Relaxed structures from a DFT study of interstitial Ar in ZrO2 (Pca21)

They can include metastable forms and reference structures, such as a clean host or a free molecule. Learned potentials proposed many of the starting structures, and made any amorphous part.

A periodic cell (ArO64Zr32, charge -2, net moment 2 μB), relaxed in HSE06:
97
Lattice="10.5722 0 0 5.2861 -10.1442 0 5.2861 0 -10.1948" pbc="T T T"
Zr 16.053 -3.889 -10.184
Zr 8.097 -1.198 -10.136
Ar 13.786 -8.254 -9.278
O 9.696 -0.234 -9.136
O 11.976 -5.246 -9.027
O 9.333 -4.877 -8.963
O 19.991 -9.97 -8.93
O 17.282 -5.241 -8.95
O 14.609 -5.067 -8.943
O 12.15 -0.112 -8.94
O 6.742 -0.181 -8.822
O 11.231 -7.881 -8.463
O 16.398 -7.956 -8.363
O 8.582 -7.239 -8.395
O 5.971 -2.897 -8.352
O 11.296 -2.888 -8.427
O 8.613 -2.263 -8.361
O 13.942 -2.259 -8.403
Zr 18.352 -8.94 -7.656
Zr 10.387 -6.209 -7.717
Zr 13.049 -3.969 -7.698
Zr 7.737 -3.913 -7.661
Zr 10.447 -1.256 -7.614
Zr 5.114 -1.192 -7.642
Zr 15.63 -6.276 -7.511
Zr 12.676 -8.845 -7.169
O 13.62 -6.962 -7.171
O 9.086 -9.984 -6.399
O 14.381 -9.966 -6.411
O 6.484 -5.265 -6.402
O 11.749 -5.223 -6.421
O 9.127 -4.888 -6.41
O 11.771 -0.195 -6.392
O 14.485 -4.734 -6.347
O 6.419 -0.3 -6.209
O 7.211 -7.966 -5.888
O 9.886 -7.239 -5.921
O 12.449 -2.869 -5.902
O 7.214 -2.919 -5.806
O 4.555 -2.186 -5.825
O 9.822 -2.217 -5.804
O 15.338 -7.152 -5.52
O 12.532 -8.144 -5.211
Zr 8.092 -6.278 -5.164
Zr 16.008 -9 -5.114
Zr 13.442 -6.285 -5.136
Zr 5.437 -3.885 -5.103
Zr 10.731 -3.905 -5.108
Zr 8.067 -1.197 -5.083
Zr 13.362 -1.233 -5.135
Zr 10.612 -8.91 -4.968
O 6.713 -5.308 -3.866
O 11.999 -5.263 -3.879
O 9.315 -4.909 -3.867
O 9.299 -10.07 -3.829
O 14.619 -9.976 -3.843
O 14.649 -4.925 -3.828
O 6.67 -0.243 -3.754
O 11.969 -0.227 -3.839
O 8.709 -7.426 -3.527
O 5.971 -8.034 -3.329
O 5.995 -2.889 -3.307
O 11.274 -2.893 -3.287
O 3.342 -2.268 -3.34
O 8.656 -2.187 -3.268
O 13.914 -7.228 -3.154
O 11.188 -8.021 -3.066
Zr 7.732 -8.976 -2.603
Zr 13.018 -8.955 -2.608
Zr 5.133 -6.334 -2.578
Zr 10.348 -6.247 -2.556
Zr 7.746 -3.899 -2.627
Zr 13.052 -3.934 -2.573
Zr 5.096 -1.214 -2.568
Zr 10.401 -1.197 -2.539
O 6.43 -5.114 -1.363
O 9.121 -9.927 -1.295
O 14.421 -9.938 -1.303
O 11.798 -5.266 -1.303
O 3.843 -4.907 -1.297
O 9.252 -4.611 -1.276
O 6.505 -0.229 -1.27
O 1.23 -0.15 -1.248
O 7.063 -7.756 -1.047
O 9.838 -7.176 -0.824
O 4.514 -2.243 -0.834
O 12.518 -7.981 -0.689
O 4.557 -7.256 -0.705
O 1.932 -2.889 -0.729
O 7.215 -2.851 -0.749
O 9.925 -2.113 -0.688
Zr 8.048 -6.051 -0.331
Zr 10.816 -9.005 -0.075
Zr 5.436 -8.949 -0.02
Zr 13.357 -6.243 -0.042
Zr 5.413 -3.85 -0.04
Zr 8.125 -1.197 -0.018

A periodic cell (ArO64Zr32, charge +4), relaxed in DD-RSH-CAM:
97
Lattice="10.5722 0 0 5.2861 -10.1442 0 5.2861 0 -10.1948" pbc="T T T"
Zr 10.792 -8.988 -10.178
Zr 18.705 -6.341 -10.187
Zr 10.632 -3.874 -10.151
Zr 13.481 -1.34 -10.189
Zr 8.058 -1.241 -10.171
Zr 13.087 -6.148 -10.053
Zr 16.042 -3.934 -10.144
Ar 15.627 -7.101 -9.884
O 12.063 -0.142 -8.971
O 14.753 -9.952 -8.922
O 20.044 -10.045 -8.922
O 17.267 -5.287 -8.87
O 9.311 -4.965 -8.903
O 14.524 -4.833 -8.891
O 6.79 -0.148 -8.903
O 11.875 -5.184 -8.837
O 11.335 -7.874 -8.451
O 8.659 -7.373 -8.442
O 6.02 -2.879 -8.43
O 11.275 -2.811 -8.378
O 8.661 -2.232 -8.409
O 13.947 -2.174 -8.33
O 13.856 -7.178 -8.096
Zr 18.528 -9.103 -7.717
Zr 13.035 -8.932 -7.585
Zr 10.367 -6.276 -7.589
Zr 7.752 -3.881 -7.646
Zr 12.979 -3.817 -7.622
Zr 5.189 -1.247 -7.599
Zr 10.394 -1.179 -7.586
Zr 15.531 -6.072 -7.411
O 16.817 -7.864 -7.276
O 9.154 -9.984 -6.363
O 9.117 -4.867 -6.368
O 11.817 -0.176 -6.368
O 6.47 -0.136 -6.377
O 14.4 -9.936 -6.333
O 6.457 -5.174 -6.29
O 11.746 -5.225 -6.342
O 14.385 -4.816 -6.305
O 17.645 -7.845 -6.108
O 9.747 -7.305 -5.872
O 7.165 -2.81 -5.869
O 12.455 -2.844 -5.845
O 4.566 -2.17 -5.794
O 9.818 -2.167 -5.827
O 12.387 -7.927 -5.729
O 15.089 -7.175 -5.62
Zr 10.682 -8.999 -5.144
Zr 15.96 -8.986 -5.086
Zr 13.323 -6.26 -5.05
Zr 8.061 -6.104 -5.083
Zr 10.731 -3.822 -5.12
Zr 13.333 -1.188 -5.091
Zr 5.417 -3.837 -5.013
Zr 8.058 -1.198 -5.047
O 9.343 -9.975 -3.84
O 14.685 -9.988 -3.792
O 11.923 -5.266 -3.807
O 6.7 -5.209 -3.762
O 14.601 -4.913 -3.778
O 9.287 -4.795 -3.847
O 6.716 -0.086 -3.833
O 12.023 -0.135 -3.831
O 8.611 -7.227 -3.481
O 6.039 -7.929 -3.33
O 6.038 -2.869 -3.272
O 11.301 -2.875 -3.312
O 3.355 -2.262 -3.326
O 8.622 -2.189 -3.252
O 13.84 -7.304 -3.215
O 11.217 -7.951 -3.107
Zr 10.337 -6.087 -2.672
Zr 7.832 -8.904 -2.575
Zr 5.094 -6.289 -2.559
Zr 5.042 -1.265 -2.638
Zr 13.187 -9.043 -2.486
Zr 7.738 -3.864 -2.48
Zr 13.032 -3.921 -2.52
Zr 10.455 -1.208 -2.54
O 10.321 -8.163 -2.026
O 6.618 -0.485 -1.37
O 9.125 -10.124 -1.281
O 11.704 -5.306 -1.27
O 9.06 -5.186 -1.264
O 1.226 -0.15 -1.273
O 14.477 -10.063 -1.245
O 6.386 -5.266 -1.203
O 3.788 -4.953 -1.244
O 4.585 -7.351 -0.781
O 9.841 -2.339 -0.791
O 4.569 -2.232 -0.77
O 7.427 -7.91 -0.733
O 1.902 -2.903 -0.748
O 12.522 -8.153 -0.624
O 7.253 -3.018 -0.628
Zr 10.847 -9.482 -0.217

A periodic cell (ArO64Zr32, charge +3, net moment 1 μB), relaxed in DD-RSH-CAM:
97
Lattice="10.5722 0 0 5.2861 -10.1442 0 5.2861 0 -10.1948" pbc="T T T"
Zr 10.747 -3.908 -10.15
Zr 16.134 -3.777 -10.153
Zr 10.413 -9.125 -10.061
Zr 16.028 -8.914 -10.125
Zr 18.702 -6.26 -10.117
Zr 13.258 -1.274 -10.087
Zr 8.093 -1.203 -10.087
Zr 13.613 -5.837 -10.016
O 14.612 -9.925 -8.878
O 17.363 -5.191 -8.884
O 9.428 -4.94 -8.887
O 6.651 -0.157 -8.912
O 11.96 -0.129 -8.874
O 19.82 -10.046 -8.805
O 12.072 -5.166 -8.834
O 14.747 -4.772 -8.811
O 16.584 -7.909 -8.371
O 8.661 -7.333 -8.406
O 6.057 -2.803 -8.377
O 11.304 -2.797 -8.405
O 8.671 -2.188 -8.367
O 11.24 -7.973 -8.334
O 13.92 -7.179 -8.3
O 13.9 -2.209 -8.291
Zr 13.007 -8.925 -7.582
Zr 18.285 -8.941 -7.559
Zr 10.437 -6.29 -7.595
Zr 15.69 -6.3 -7.556
Zr 7.769 -3.836 -7.616
Zr 5.112 -1.214 -7.571
Zr 10.395 -1.167 -7.594
Zr 13.014 -3.834 -7.496
O 6.466 -5.2 -6.36
O 9.118 -4.856 -6.372
O 9.113 -9.981 -6.308
O 14.376 -9.972 -6.313
O 11.724 -5.24 -6.283
O 14.385 -4.923 -6.296
O 6.465 -0.161 -6.337
O 11.739 -0.139 -6.332
O 17.681 -7.88 -5.862
O 9.772 -7.3 -5.878
O 12.436 -7.932 -5.802
O 15.105 -7.301 -5.79
O 7.168 -2.861 -5.813
O 12.418 -2.879 -5.765
O 4.531 -2.258 -5.833
O 9.826 -2.22 -5.809
Zr 8.029 -6.156 -5.263
Zr 10.704 -8.953 -5.082
Zr 8.067 -1.201 -5.057
Zr 13.395 -1.25 -5.119
Zr 15.941 -8.982 -5.044
Zr 13.358 -6.271 -5.04
Zr 5.42 -3.905 -5.039
Zr 10.679 -3.893 -5.005
O 11.907 -0.386 -3.86
O 9.323 -10.06 -3.797
O 6.73 -5.32 -3.817
O 9.357 -5.116 -3.791
O 14.67 -4.95 -3.767
O 6.685 -0.176 -3.782
O 14.611 -10.021 -3.744
O 8.473 -7.663 -3.75
O 12.055 -5.243 -3.74
O 11.181 -7.916 -3.252
O 13.947 -7.335 -3.264
O 6.009 -2.92 -3.25
O 8.645 -2.31 -3.3
O 3.364 -2.238 -3.295
O 6.056 -8.06 -3.194
O 11.236 -2.962 -3.174
Zr 7.663 -9.377 -2.665
Zr 12.991 -8.98 -2.497
O 8.553 -7.294 -2.53
Zr 5.118 -6.332 -2.514
Zr 7.744 -3.96 -2.546
Zr 13.118 -3.89 -2.507
Zr 10.307 -1.289 -2.485
Zr 5.127 -1.242 -2.486
Zr 10.594 -6.172 -2.4
O 9.03 -10.029 -1.254
O 1.078 -0.106 -1.28
O 14.262 -10.032 -1.177
O 6.617 -5.355 -1.214
O 11.886 -5.202 -1.198
O 3.919 -4.955 -1.237
O 9.297 -4.734 -1.241
O 6.397 -0.162 -1.218
O 12.463 -7.891 -0.752
O 4.632 -7.373 -0.724
O 7.212 -2.936 -0.743
O 1.944 -2.812 -0.741
O 4.563 -2.248 -0.717
O 9.88 -7.139 -0.563
O 9.844 -2.136 -0.616
Ar 7.385 -8.068 -0.36

A periodic cell (ArO64Zr32, charge +2), relaxed in DD-RSH-CAM:
97
Lattice="10.5722 0 0 5.2861 -10.1442 0 5.2861 0 -10.1948" pbc="T T T"
Zr 16.01 -8.946 -10.18
Zr 10.778 -3.912 -10.15
Zr 13.39 -1.239 -10.158
Zr 10.754 -8.915 -10.11
Zr 13.455 -6.307 -10.117
Zr 18.73 -6.281 -10.127
Zr 16.042 -3.87 -10.111
Zr 8.144 -1.248 -10.051
O 14.733 -9.992 -8.85
O 19.994 -10.022 -8.906
O 12.091 -5.246 -8.864
O 17.37 -5.237 -8.85
O 9.439 -4.938 -8.901
O 14.735 -4.95 -8.878
O 6.782 -0.157 -8.851
O 12.056 -0.207 -8.915
O 16.664 -7.917 -8.538
O 8.786 -7.356 -8.476
O 14.025 -7.307 -8.354
O 6.062 -2.807 -8.401
O 11.34 -2.848 -8.377
O 13.995 -2.235 -8.373
O 11.346 -7.917 -8.35
O 8.741 -2.201 -8.325
Zr 18.416 -9.023 -7.776
Zr 7.769 -3.822 -7.653
Zr 13.086 -8.951 -7.598
Zr 15.799 -6.322 -7.599
Zr 10.48 -6.244 -7.603
Zr 13.096 -3.884 -7.6
Zr 5.168 -1.169 -7.598
Zr 10.485 -1.181 -7.564
O 9.137 -9.917 -6.367
O 17.803 -7.5 -6.448
O 9.2 -4.751 -6.421
O 17.082 -10.132 -6.335
O 14.402 -9.971 -6.306
O 11.8 -5.205 -6.298
O 6.493 -5.092 -6.343
O 14.444 -4.897 -6.326
O 6.483 -0.122 -6.327
O 7.207 -2.8 -5.854
O 12.481 -7.887 -5.828
O 15.188 -7.3 -5.814
O 9.795 -7.205 -5.789
O 12.497 -2.783 -5.848
O 4.561 -2.16 -5.813
O 9.899 -2.145 -5.754
Zr 8.101 -5.964 -5.249
Zr 10.731 -8.895 -5.079
O 7.156 -7.867 -5.089
Zr 13.43 -6.242 -5.064
Zr 8.053 -1.167 -5.068
Zr 13.395 -1.125 -5.108
Zr 15.895 -8.997 -4.955
Zr 5.437 -3.822 -5.035
Zr 10.798 -3.819 -5.039
O 14.577 -10.014 -3.757
O 9.263 -9.897 -3.769
O 6.803 -5.209 -3.802
O 9.476 -5.006 -3.841
O 14.736 -4.911 -3.775
O 11.866 -0.362 -3.788
O 6.669 -0.13 -3.797
O 12.16 -5.198 -3.735
O 11.229 -7.855 -3.298
O 13.98 -7.327 -3.318
O 6.022 -2.839 -3.264
O 8.64 -2.277 -3.305
O 3.373 -2.163 -3.306
O 11.298 -2.95 -3.18
O 5.965 -8.115 -3.036
Ar 8.47 -7.174 -2.944
Zr 13.038 -8.969 -2.501
Zr 5.125 -6.298 -2.486
Zr 7.779 -3.898 -2.465
Zr 13.17 -3.815 -2.458
Zr 10.303 -1.3 -2.515
Zr 5.124 -1.176 -2.515
Zr 7.544 -9.386 -2.385
Zr 10.721 -6.106 -2.427
O 9.21 -4.925 -1.266
O 6.452 -0.151 -1.253
O 9.083 -10.07 -1.203
O 14.364 -10.031 -1.241
O 6.544 -5.303 -1.238
O 11.892 -5.177 -1.164
O 3.903 -4.949 -1.246
O 1.128 -0.315 -1.168
O 12.496 -7.88 -0.817
O 4.579 -2.282 -0.762
O 4.583 -7.306 -0.737
O 9.904 -7.269 -0.734
O 1.976 -2.872 -0.662
O 7.217 -2.892 -0.737
O 9.821 -2.277 -0.733
O 7.252 -8.047 -0.636

A periodic cell (ArO64Zr32, charge +1, net moment 1 μB), relaxed in DD-RSH-CAM:
97
Lattice="10.5722 0 0 5.2861 -10.1442 0 5.2861 0 -10.1948" pbc="T T T"
Zr 10.723 -8.947 -10.17
Zr 16.053 -3.87 -10.191
Zr 8.134 -1.204 -10.126
Ar 13.838 -8.247 -9.284
O 9.73 -0.234 -9.107
O 12.056 -5.269 -8.998
O 14.655 -5.109 -8.984
O 9.396 -4.915 -8.955
O 20.051 -10.006 -8.915
O 17.335 -5.23 -8.927
O 12.197 -0.092 -8.937
O 6.807 -0.185 -8.797
O 11.341 -2.89 -8.47
O 11.34 -7.895 -8.361
O 16.48 -7.908 -8.426
O 8.663 -7.296 -8.445
O 6.004 -2.894 -8.409
O 8.675 -2.295 -8.404
O 13.985 -2.287 -8.45
Zr 10.384 -6.227 -7.672
Zr 13.075 -3.931 -7.677
Zr 18.37 -8.935 -7.63
Zr 15.792 -6.209 -7.587
Zr 7.782 -3.891 -7.649
Zr 10.478 -1.296 -7.621
Zr 5.12 -1.232 -7.637
Zr 12.761 -8.951 -7.189
O 13.85 -7.052 -7.159
O 9.046 -9.995 -6.363
O 14.349 -9.99 -6.407
O 6.507 -5.216 -6.373
O 11.779 -5.245 -6.411
O 9.134 -4.914 -6.402
O 14.493 -4.757 -6.366
O 11.745 -0.182 -6.38
O 6.323 -0.142 -6.238
O 17.735 -7.909 -5.917
O 9.822 -7.298 -5.928
O 7.181 -2.831 -5.876
O 12.447 -2.848 -5.95
O 4.543 -2.19 -5.857
O 9.812 -2.239 -5.834
O 15.24 -7.209 -5.703
O 12.359 -8.01 -5.46
Zr 16.05 -9.038 -5.091
Zr 8.091 -6.263 -5.12
Zr 13.413 -6.221 -5.131
Zr 5.429 -3.864 -5.1
Zr 10.745 -3.889 -5.096
Zr 13.361 -1.238 -5.114
Zr 8.076 -1.225 -5.047
Zr 10.556 -8.897 -4.913
O 6.751 -5.232 -3.854
O 9.376 -4.919 -3.872
O 9.315 -10.051 -3.783
O 14.67 -9.99 -3.837
O 12.036 -5.231 -3.849
O 14.682 -4.949 -3.839
O 6.714 -0.185 -3.781
O 12.006 -0.178 -3.82
O 8.716 -7.368 -3.457
O 6.013 -7.938 -3.412
O 3.379 -2.277 -3.37
O 13.936 -7.286 -3.287
O 6.025 -2.828 -3.349
O 11.307 -2.849 -3.33
O 8.682 -2.186 -3.307
O 11.236 -7.996 -3.141
Zr 13.065 -8.966 -2.574
Zr 7.751 -8.94 -2.562
Zr 5.12 -6.327 -2.567
Zr 10.431 -6.248 -2.562
Zr 7.739 -3.822 -2.633
Zr 13.069 -3.889 -2.542
Zr 5.107 -1.203 -2.54
Zr 10.444 -1.184 -2.524
O 6.458 -5.142 -1.361
O 9.134 -4.79 -1.374
O 14.424 -9.974 -1.28
O 9.11 -9.949 -1.276
O 11.765 -5.224 -1.283
O 3.831 -4.94 -1.296
O 6.505 -0.214 -1.277
O 1.205 -0.098 -1.226
O 7.076 -7.709 -1.028
O 9.832 -7.201 -0.867
O 4.517 -2.28 -0.857
O 12.518 -7.945 -0.757
O 4.553 -7.301 -0.756
O 1.918 -2.854 -0.761
O 7.21 -2.845 -0.792
O 9.89 -2.2 -0.762
Zr 8.017 -6.039 -0.279
Zr 10.851 -8.996 -0.061
Zr 13.386 -6.262 -0.021
Zr 5.426 -3.859 -0.039
Zr 8.125 -1.203 -0.011

A periodic cell (ArO64Zr32), relaxed in DD-RSH-CAM:
97
Lattice="10.5722 0 0 5.2861 -10.1442 0 5.2861 0 -10.1948" pbc="T T T"
Zr 10.733 -8.946 -10.181
Zr 16.055 -3.892 -10.191
Zr 8.129 -1.22 -10.113
Ar 13.867 -8.284 -9.297
O 9.757 -0.271 -9.122
O 12.032 -5.258 -9.02
O 14.646 -5.098 -8.981
O 9.39 -4.916 -8.962
O 20.06 -10.014 -8.922
O 17.328 -5.228 -8.949
O 12.212 -0.088 -8.945
O 6.823 -0.174 -8.805
O 11.344 -2.885 -8.483
O 11.296 -7.904 -8.384
O 16.453 -7.929 -8.382
O 8.642 -7.284 -8.434
O 6.006 -2.88 -8.426
O 8.671 -2.305 -8.395
O 13.988 -2.29 -8.448
Zr 10.389 -6.221 -7.682
Zr 7.758 -3.908 -7.663
Zr 13.069 -3.948 -7.691
Zr 18.367 -8.934 -7.628
Zr 10.49 -1.294 -7.608
Zr 5.143 -1.213 -7.634
Zr 15.685 -6.272 -7.507
Zr 12.784 -8.844 -7.19
O 13.708 -6.979 -7.225
O 9.051 -9.993 -6.369
O 14.341 -9.959 -6.426
O 6.487 -5.217 -6.389
O 11.748 -5.205 -6.429
O 9.117 -4.914 -6.408
O 14.487 -4.734 -6.36
O 11.741 -0.156 -6.381
O 6.328 -0.103 -6.25
O 12.439 -2.828 -5.966
O 7.213 -7.925 -5.892
O 9.852 -7.288 -5.92
O 7.173 -2.819 -5.888
O 4.553 -2.176 -5.852
O 9.808 -2.228 -5.833
O 15.345 -7.147 -5.527
O 12.381 -8.019 -5.404
Zr 13.461 -6.264 -5.171
Zr 16.049 -8.963 -5.073
Zr 8.089 -6.256 -5.126
Zr 5.429 -3.864 -5.106
Zr 10.746 -3.891 -5.101
Zr 8.075 -1.198 -5.079
Zr 13.351 -1.23 -5.122
Zr 10.557 -8.91 -4.918
O 6.755 -5.233 -3.861
O 12.038 -5.243 -3.875
O 9.376 -4.916 -3.877
O 9.312 -10.048 -3.784
O 14.663 -9.979 -3.845
O 14.674 -4.926 -3.833
O 6.708 -0.198 -3.786
O 12.013 -0.183 -3.819
O 8.709 -7.359 -3.449
O 3.373 -2.273 -3.374
O 6.022 -7.984 -3.319
O 13.922 -7.284 -3.25
O 11.312 -2.853 -3.338
O 6.022 -2.84 -3.342
O 8.678 -2.182 -3.324
O 11.225 -8.017 -3.124
Zr 13.062 -8.977 -2.574
Zr 7.759 -8.949 -2.551
Zr 5.107 -6.325 -2.595
Zr 10.432 -6.256 -2.572
Zr 13.071 -3.907 -2.566
Zr 7.747 -3.82 -2.639
Zr 5.101 -1.212 -2.542
Zr 10.444 -1.18 -2.541
O 6.464 -5.159 -1.373
O 9.134 -4.806 -1.379
O 9.118 -9.966 -1.274
O 14.425 -9.984 -1.285
O 11.77 -5.233 -1.303
O 3.836 -4.945 -1.304
O 6.509 -0.225 -1.278
O 1.208 -0.117 -1.23
O 7.099 -7.731 -0.988
O 9.846 -7.204 -0.863
O 4.523 -2.291 -0.864
O 4.561 -7.296 -0.753
O 1.927 -2.87 -0.763
O 7.22 -2.858 -0.796
O 9.893 -2.213 -0.777
O 12.524 -7.96 -0.739
Zr 8.022 -6.051 -0.265
Zr 10.858 -9.009 -0.057
Zr 5.428 -3.87 -0.05
Zr 13.383 -6.26 -0.023
Zr 8.139 -1.218 -0.006

A periodic cell (ArO64Zr32, charge -1, net moment 1 μB), relaxed in DD-RSH-CAM:
97
Lattice="10.5722 0 0 5.2861 -10.1442 0 5.2861 0 -10.1948" pbc="T T T"
Zr 16.053 -3.893 -10.188
Zr 8.121 -1.208 -10.125
Ar 13.837 -8.27 -9.269
O 9.742 -0.256 -9.146
O 12.039 -5.232 -9.022
O 17.33 -5.221 -8.959
O 14.638 -5.098 -8.98
O 9.395 -4.91 -8.96
O 12.2 -0.08 -8.952
O 20.038 -10.004 -8.945
O 6.781 -0.176 -8.824
O 11.271 -7.855 -8.482
O 11.332 -2.869 -8.472
O 16.437 -7.934 -8.371
O 8.621 -7.269 -8.417
O 5.994 -2.892 -8.41
O 8.648 -2.293 -8.397
O 13.978 -2.281 -8.448
Zr 10.393 -6.228 -7.677
Zr 7.759 -3.913 -7.655
Zr 13.067 -3.94 -7.677
Zr 5.145 -1.203 -7.651
Zr 18.372 -8.935 -7.637
Zr 10.468 -1.262 -7.614
Zr 15.649 -6.283 -7.499
Zr 12.707 -8.845 -7.183
O 13.647 -6.957 -7.189
O 9.102 -9.997 -6.411
O 14.393 -9.981 -6.417
O 6.482 -5.25 -6.399
O 11.746 -5.202 -6.422
O 9.112 -4.917 -6.411
O 14.491 -4.735 -6.355
O 11.776 -0.173 -6.394
O 6.439 -0.292 -6.222
O 7.24 -7.953 -5.872
O 9.883 -7.255 -5.884
O 12.454 -2.834 -5.943
O 4.557 -2.188 -5.857
O 7.207 -2.893 -5.847
O 9.819 -2.244 -5.846
O 15.355 -7.157 -5.533
O 12.548 -8.129 -5.251
Zr 16.033 -8.989 -5.097
Zr 8.096 -6.261 -5.126
Zr 13.466 -6.287 -5.144
Zr 5.441 -3.87 -5.112
Zr 10.743 -3.896 -5.104
Zr 8.087 -1.187 -5.109
Zr 13.375 -1.218 -5.134
Zr 10.66 -8.943 -5.003
O 6.75 -5.238 -3.863
O 12.042 -5.249 -3.872
O 9.375 -4.906 -3.876
O 9.315 -10.027 -3.831
O 14.656 -9.981 -3.844
O 14.677 -4.926 -3.83
O 6.702 -0.228 -3.764
O 12.003 -0.196 -3.836
O 8.672 -7.312 -3.401
O 3.366 -2.258 -3.371
O 6.004 -8 -3.327
O 11.305 -2.861 -3.327
O 6.005 -2.848 -3.33
O 8.681 -2.186 -3.316
O 13.935 -7.246 -3.192
O 11.207 -8.015 -3.115
Zr 7.755 -8.95 -2.581
Zr 13.043 -8.96 -2.607
Zr 5.123 -6.329 -2.583
Zr 10.425 -6.262 -2.579
Zr 13.069 -3.902 -2.567
Zr 7.74 -3.813 -2.645
Zr 5.099 -1.187 -2.564
Zr 10.433 -1.182 -2.544
O 6.46 -5.144 -1.364
O 9.125 -4.8 -1.372
O 9.111 -9.952 -1.295
O 14.412 -9.977 -1.305
O 11.766 -5.227 -1.306
O 3.835 -4.923 -1.297
O 6.5 -0.208 -1.276
O 1.209 -0.117 -1.249
O 7.099 -7.725 -1.011
O 4.52 -2.27 -0.865
O 9.845 -7.193 -0.843
O 1.924 -2.865 -0.757
O 7.217 -2.843 -0.797
O 9.894 -2.204 -0.766
O 12.52 -7.953 -0.732
O 4.559 -7.279 -0.743
Zr 8.009 -6.049 -0.266
Zr 10.842 -8.99 -0.066
Zr 5.442 -8.94 -0.005
Zr 13.379 -6.251 -0.029
Zr 5.426 -3.848 -0.045
Zr 8.132 -1.2 -0.017

A periodic cell (ArO64Zr32, charge -2), relaxed in DD-RSH-CAM:
97
Lattice="10.5722 0 0 5.2861 -10.1442 0 5.2861 0 -10.1948" pbc="T T T"
Zr 10.698 -3.873 -10.192
Zr 16.051 -3.902 -10.181
Zr 8.132 -1.216 -10.144
Ar 13.876 -8.28 -9.271
O 9.754 -0.269 -9.172
O 20.051 -9.995 -8.969
O 12.104 -5.161 -9.034
O 14.672 -5.118 -8.97
O 12.201 -0.089 -8.967
O 17.351 -5.239 -8.948
O 9.419 -4.954 -8.942
O 6.778 -0.176 -8.853
O 11.394 -7.77 -8.697
O 11.329 -2.853 -8.456
O 13.985 -2.281 -8.464
O 16.45 -7.938 -8.353
O 8.668 -7.312 -8.351
O 6.001 -2.901 -8.412
O 8.651 -2.306 -8.412
Zr 7.791 -3.938 -7.655
Zr 13.069 -3.928 -7.672
Zr 5.149 -1.198 -7.675
Zr 18.36 -8.965 -7.638
Zr 10.452 -1.253 -7.619
Zr 10.424 -6.43 -7.508
Zr 15.651 -6.277 -7.492
Zr 12.64 -8.801 -7.228
O 13.625 -6.968 -7.182
O 9.093 -10.009 -6.429
O 14.397 -9.974 -6.435
O 6.478 -5.245 -6.394
O 11.752 -5.212 -6.405
O 9.104 -4.922 -6.383
O 14.489 -4.74 -6.356
O 11.771 -0.175 -6.408
O 6.453 -0.291 -6.265
O 7.248 -7.962 -5.856
O 12.446 -2.836 -5.932
O 4.553 -2.185 -5.869
O 9.809 -2.245 -5.851
O 7.206 -2.89 -5.849
O 9.857 -7.153 -5.642
O 15.355 -7.146 -5.537
O 12.645 -8.203 -5.164
Zr 16.017 -8.99 -5.115
Zr 13.453 -6.3 -5.137
Zr 8.051 -6.243 -5.083
Zr 5.432 -3.857 -5.116
Zr 10.723 -3.908 -5.109
Zr 8.081 -1.169 -5.134
Zr 13.373 -1.212 -5.138
Zr 10.704 -8.919 -5.048
O 9.301 -10.008 -3.858
O 14.646 -9.981 -3.863
O 12.02 -5.256 -3.866
O 11.979 -0.202 -3.862
O 6.716 -5.219 -3.841
O 9.343 -4.865 -3.849
O 14.656 -4.915 -3.834
O 6.681 -0.242 -3.782
O 3.353 -2.25 -3.373
O 5.981 -8.002 -3.338
O 8.617 -7.257 -3.317
O 11.295 -2.869 -3.328
O 5.99 -2.842 -3.335
O 8.664 -2.174 -3.318
O 13.929 -7.219 -3.18
O 11.2 -8.005 -3.097
Zr 7.75 -8.957 -2.611
Zr 13.032 -8.948 -2.647
Zr 5.117 -6.318 -2.585
Zr 10.4 -6.258 -2.575
Zr 13.057 -3.908 -2.569
Zr 7.728 -3.796 -2.624
Zr 5.087 -1.175 -2.577
Zr 10.422 -1.185 -2.564
O 9.111 -9.953 -1.315
O 14.405 -9.987 -1.342
O 11.761 -5.224 -1.3
O 6.442 -5.148 -1.346
O 3.824 -4.923 -1.293
O 9.106 -4.804 -1.346
O 6.498 -0.194 -1.298
O 1.218 -0.135 -1.28
O 7.114 -7.747 -1.041
O 4.526 -2.28 -0.869
O 4.555 -7.285 -0.775
O 9.872 -7.19 -0.828
O 1.926 -2.872 -0.76
O 7.214 -2.826 -0.802
O 9.897 -2.211 -0.775
O 12.543 -7.953 -0.709
Zr 7.984 -6.066 -0.253
Zr 10.86 -8.975 -0.082
Zr 5.467 -8.935 -0.048
Zr 13.425 -6.249 -0.002
Zr 8.135 -1.192 -0.04
